Relaxed structures: C50H48N6O2

In C50H48N6O2, every O atom was replaced by S or Se. Each began in the structure of C50H48N6O2, and the atoms and the lattice relaxed within its symmetry.

C50H48N6O2 (P-1), relaxed in rVV10:
{"group": "P-1", "cell": {"a": 9.765, "b": 10.11, "c": 11.51, "alpha": 115.38, "beta": 101.81, "gamma": 92.45}, "sites": [["C", "2i", 0.0037, 0.207, 0.6739], ["C", "2i", 0.0054, 0.6438, 0.4449], ["C", "2i", 0.0099, 0.4149, 0.029], ["C", "2i", 0.0103, 0.1385, 0.1497], ["C", "2i", 0.038, 0.308, 0.0735], ["C", "2i", 0.0634, 0.2618, 0.599], ["C", "2i", 0.0654, 0.9557, 0.8138], ["C", "2i", 0.1087, 0.5152, 0.0114], ["C", "2i", 0.1271, 0.7547, 0.2989], ["C", "2i", 0.1338, 0.6028, 0.4153], ["C", "2i", 0.1572, 0.1696, 0.1613], ["C", "2i", 0.1741, 0.2729, 0.1139], ["C", "2i", 0.1943, 0.6598, 0.3428], ["C", "2i", 0.2133, 0.7766, 0.9287], ["C", "2i", 0.2246, 0.1086, 0.7264], ["C", "2i", 0.2579, 0.683, 0.8007], ["C", "2i", 0.2647, 0.9797, 0.6378], ["C", "2i", 0.3263, 0.2291, 0.8193], ["C", "2i", 0.3925, 0.3394, 0.5598], ["C", "2i", 0.4078, 0.9711, 0.6416], ["C", "2i", 0.4165, 0.7187, 0.8154], ["C", "2i", 0.4577, 0.4601, 0.6707], ["C", "2i", 0.4638, 0.6173, 0.6906], ["C", "2i", 0.4696, 0.2198, 0.8224], ["C", "2i", 0.4896, 0.9088, 0.2661], ["H", "2i", 0.042, 0.3962, 0.4962], ["H", "2i", 0.1631, 0.2311, 0.5754], ["H", "2i", 0.173, 0.7974, 0.2412], ["H", "2i", 0.18, 0.9599, 0.8312], ["H", "2i", 0.184, 0.8874, 0.567], ["H", "2i", 0.1866, 0.5274, 0.448], ["H", "2i", 0.198, 0.7025, 0.7187], ["H", "2i", 0.2291, 0.5651, 0.7732], ["H", "2i", 0.2383, 0.119, 0.2005], ["H", "2i", 0.2435, 0.7316, 0.9999], ["H", "2i", 0.266, 0.8919, 0.975], ["H", "2i", 0.2708, 0.3228, 0.1072], ["H", "2i", 0.294, 0.6288, 0.3188], ["H", "2i", 0.2942, 0.3296, 0.8875], ["H", "2i", 0.3352, 0.3463, 0.471], ["H", "2i", 0.3779, 0.9153, 0.2639], ["H", "2i", 0.3941, 0.229, 0.5542], ["H", "2i", 0.3998, 0.6223, 0.6023], ["H", "2i", 0.4264, 0.3399, 0.2988], ["H", "2i", 0.4384, 0.8709, 0.5716], ["H", "2i", 0.4417, 0.835, 0.8354], ["H", "2i", 0.4502, 0.6863, 0.1072], ["H", "2i", 0.4781, 0.7083, 0.902], ["H", "2i", 0.4874, 0.5536, 0.243], ["N", "2i", 0.0012, 0.9675, 0.2408], ["N", "2i", 0.06, 0.7787, 0.9054], ["N", "2i", 0.0756, 0.1149, 0.7215], ["O", "2i", 0.2394, 0.5316, 0.0265]]}

C50H48N6S2 (P-1), relaxed in rVV10:
{"group": "P-1", "cell": {"a": 9.505, "b": 10.703, "c": 11.161, "alpha": 68.13, "beta": 76.98, "gamma": 88.95}, "sites": [["C", "2i", 0.0015, 0.1978, 0.322], ["C", "2i", 0.0023, 0.6455, 0.5661], ["C", "2i", 0.0088, 0.4169, 0.9724], ["C", "2i", 0.0141, 0.1422, 0.8542], ["C", "2i", 0.0372, 0.3082, 0.9306], ["C", "2i", 0.0607, 0.9428, 0.1875], ["C", "2i", 0.0644, 0.2539, 0.3951], ["C", "2i", 0.1105, 0.503, 0.9949], ["C", "2i", 0.1307, 0.7576, 0.7092], ["C", "2i", 0.1332, 0.6004, 0.5979], ["C", "2i", 0.1627, 0.1588, 0.8523], ["C", "2i", 0.1767, 0.2597, 0.8993], ["C", "2i", 0.1968, 0.658, 0.6686], ["C", "2i", 0.2161, 0.7562, 0.0833], ["C", "2i", 0.2211, 0.0736, 0.2882], ["C", "2i", 0.2536, 0.6671, 0.2138], ["C", "2i", 0.2545, 0.9503, 0.3759], ["C", "2i", 0.3308, 0.1744, 0.2078], ["C", "2i", 0.3758, 0.3263, 0.4618], ["C", "2i", 0.3981, 0.9291, 0.3844], ["C", "2i", 0.4177, 0.6712, 0.1998], ["C", "2i", 0.4321, 0.4256, 0.3451], ["C", "2i", 0.4633, 0.5708, 0.3224], ["C", "2i", 0.4741, 0.1529, 0.2177], ["C", "2i", 0.4918, 0.9694, 0.6939], ["H", "2i", 0.0492, 0.3965, 0.49], ["H", "2i", 0.1651, 0.2192, 0.4217], ["H", "2i", 0.1687, 0.8722, 0.4374], ["H", "2i", 0.177, 0.9349, 0.1775], ["H", "2i", 0.1796, 0.8006, 0.7658], ["H", "2i", 0.185, 0.5213, 0.5683], ["H", "2i", 0.2004, 0.6999, 0.2947], ["H", "2i", 0.2103, 0.563, 0.2409], ["H", "2i", 0.2473, 0.1015, 0.8192], ["H", "2i", 0.2543, 0.7116, 0.0092], ["H", "2i", 0.2701, 0.8581, 0.0442], ["H", "2i", 0.2742, 0.2993, 0.9116], ["H", "2i", 0.2983, 0.6237, 0.6946], ["H", "2i", 0.304, 0.2702, 0.1399], ["H", "2i", 0.3416, 0.3438, 0.554], ["H", "2i", 0.3628, 0.2223, 0.4694], ["H", "2i", 0.3803, 0.9851, 0.6848], ["H", "2i", 0.4135, 0.5913, 0.4117], ["H", "2i", 0.4185, 0.4114, 0.694], ["H", "2i", 0.423, 0.8336, 0.4541], ["H", "2i", 0.4417, 0.7665, 0.8432], ["H", "2i", 0.4583, 0.7742, 0.1811], ["H", "2i", 0.4635, 0.4009, 0.2563], ["H", "2i", 0.4707, 0.6486, 0.1122], ["N", "2i", 0.0072, 0.9745, 0.7613], ["N", "2i", 0.0602, 0.7691, 0.0961], ["N", "2i", 0.0714, 0.0971, 0.282], ["S", "2i", 0.2891, 0.5039, 0.9816]]}

C50H48N6Se2 (P-1), relaxed in rVV10:
{"group": "P-1", "cell": {"a": 9.448, "b": 10.692, "c": 11.396, "alpha": 68.44, "beta": 77.24, "gamma": 89.05}, "sites": [["C", "2i", 0.0007, 0.359, 0.4248], ["C", "2i", 0.0012, 0.1996, 0.3179], ["C", "2i", 0.0089, 0.4173, 0.9718], ["C", "2i", 0.015, 0.1426, 0.8539], ["C", "2i", 0.0372, 0.3088, 0.9299], ["C", "2i", 0.0593, 0.9418, 0.1889], ["C", "2i", 0.0668, 0.2579, 0.387], ["C", "2i", 0.1105, 0.503, 0.9955], ["C", "2i", 0.1322, 0.597, 0.6044], ["C", "2i", 0.1326, 0.7566, 0.7114], ["C", "2i", 0.1638, 0.1581, 0.8546], ["C", "2i", 0.1773, 0.259, 0.9011], ["C", "2i", 0.198, 0.6563, 0.6719], ["C", "2i", 0.2161, 0.7545, 0.0904], ["C", "2i", 0.2191, 0.0702, 0.2904], ["C", "2i", 0.2475, 0.9491, 0.3823], ["C", "2i", 0.25, 0.665, 0.2197], ["C", "2i", 0.333, 0.1653, 0.2091], ["C", "2i", 0.3739, 0.3231, 0.4657], ["C", "2i", 0.3906, 0.9245, 0.3939], ["C", "2i", 0.4141, 0.6699, 0.2106], ["C", "2i", 0.4253, 0.4228, 0.3512], ["C", "2i", 0.4587, 0.5676, 0.3299], ["C", "2i", 0.4757, 0.1407, 0.2221], ["C", "2i", 0.4951, 0.9795, 0.6854], ["H", "2i", 0.0544, 0.4025, 0.4777], ["H", "2i", 0.1584, 0.8752, 0.4443], ["H", "2i", 0.1691, 0.2244, 0.4113], ["H", "2i", 0.1755, 0.9318, 0.1829], ["H", "2i", 0.1834, 0.5173, 0.5759], ["H", "2i", 0.1835, 0.8007, 0.7653], ["H", "2i", 0.1926, 0.6967, 0.2985], ["H", "2i", 0.2081, 0.561, 0.2435], ["H", "2i", 0.249, 0.1003, 0.8233], ["H", "2i", 0.2578, 0.7104, 0.0179], ["H", "2i", 0.2702, 0.8561, 0.0543], ["H", "2i", 0.2752, 0.298, 0.9142], ["H", "2i", 0.3009, 0.6229, 0.6961], ["H", "2i", 0.3099, 0.2595, 0.1379], ["H", "2i", 0.346, 0.34, 0.5566], ["H", "2i", 0.3592, 0.2193, 0.4729], ["H", "2i", 0.3839, 0.9976, 0.6741], ["H", "2i", 0.41, 0.5878, 0.4177], ["H", "2i", 0.4119, 0.8308, 0.4664], ["H", "2i", 0.4222, 0.4163, 0.6859], ["H", "2i", 0.4368, 0.7827, 0.8396], ["H", "2i", 0.4505, 0.3987, 0.2637], ["H", "2i", 0.4529, 0.7722, 0.1967], ["H", "2i", 0.4704, 0.6503, 0.124], ["N", "2i", 0.0086, 0.9735, 0.7636], ["N", "2i", 0.0601, 0.768, 0.0984], ["N", "2i", 0.0701, 0.0972, 0.2804], ["Se", "2i", 0.3079, 0.5042, 0.9801]]}

C50H48N6Se2 (P-1), relaxed in r2SCAN+D3(BJ):
{"group": "P-1", "cell": {"a": 9.486, "b": 10.666, "c": 11.336, "alpha": 68.67, "beta": 77.99, "gamma": 89.25}, "sites": [["C", "2i", 0.0004, 0.6439, 0.5761], ["C", "2i", 0.0022, 0.1976, 0.3165], ["C", "2i", 0.0081, 0.4177, 0.9713], ["C", "2i", 0.0121, 0.144, 0.8537], ["C", "2i", 0.0355, 0.3096, 0.9294], ["C", "2i", 0.0621, 0.9403, 0.1893], ["C", "2i", 0.0665, 0.2565, 0.3858], ["C", "2i", 0.1096, 0.5028, 0.9957], ["C", "2i", 0.1305, 0.7603, 0.7135], ["C", "2i", 0.1326, 0.602, 0.6052], ["C", "2i", 0.1595, 0.1594, 0.8545], ["C", "2i", 0.1738, 0.2602, 0.9008], ["C", "2i", 0.1967, 0.6615, 0.6735], ["C", "2i", 0.2152, 0.7542, 0.09], ["C", "2i", 0.2181, 0.0702, 0.2914], ["C", "2i", 0.246, 0.9502, 0.3838], ["C", "2i", 0.2518, 0.6655, 0.2179], ["C", "2i", 0.3304, 0.1643, 0.2111], ["C", "2i", 0.3788, 0.3259, 0.4575], ["C", "2i", 0.3872, 0.9258, 0.3969], ["C", "2i", 0.4142, 0.6712, 0.2071], ["C", "2i", 0.4286, 0.4257, 0.3444], ["C", "2i", 0.461, 0.5695, 0.3249], ["C", "2i", 0.4713, 0.1398, 0.2256], ["C", "2i", 0.5, 0.9792, 0.6814], ["H", "2i", 0.0521, 0.4001, 0.4774], ["H", "2i", 0.158, 0.877, 0.4449], ["H", "2i", 0.1683, 0.2246, 0.4102], ["H", "2i", 0.1767, 0.9296, 0.185], ["H", "2i", 0.1799, 0.8045, 0.7682], ["H", "2i", 0.1848, 0.5238, 0.576], ["H", "2i", 0.1971, 0.6968, 0.2967], ["H", "2i", 0.2108, 0.5619, 0.2414], ["H", "2i", 0.243, 0.1017, 0.8233], ["H", "2i", 0.2546, 0.7103, 0.0175], ["H", "2i", 0.268, 0.8554, 0.0543], ["H", "2i", 0.2709, 0.2994, 0.914], ["H", "2i", 0.299, 0.6296, 0.6978], ["H", "2i", 0.3071, 0.2575, 0.1397], ["H", "2i", 0.3518, 0.3423, 0.5484], ["H", "2i", 0.3649, 0.223, 0.463], ["H", "2i", 0.3904, 0.9975, 0.6687], ["H", "2i", 0.4083, 0.833, 0.4698], ["H", "2i", 0.4143, 0.5887, 0.413], ["H", "2i", 0.4215, 0.4142, 0.6909], ["H", "2i", 0.4423, 0.7846, 0.8353], ["H", "2i", 0.4526, 0.7731, 0.1933], ["H", "2i", 0.453, 0.4026, 0.2566], ["H", "2i", 0.4675, 0.6518, 0.1205], ["N", "2i", 0.005, 0.9747, 0.765], ["N", "2i", 0.061, 0.767, 0.099], ["N", "2i", 0.0714, 0.0966, 0.279], ["Se", "2i", 0.3028, 0.5034, 0.982]]}
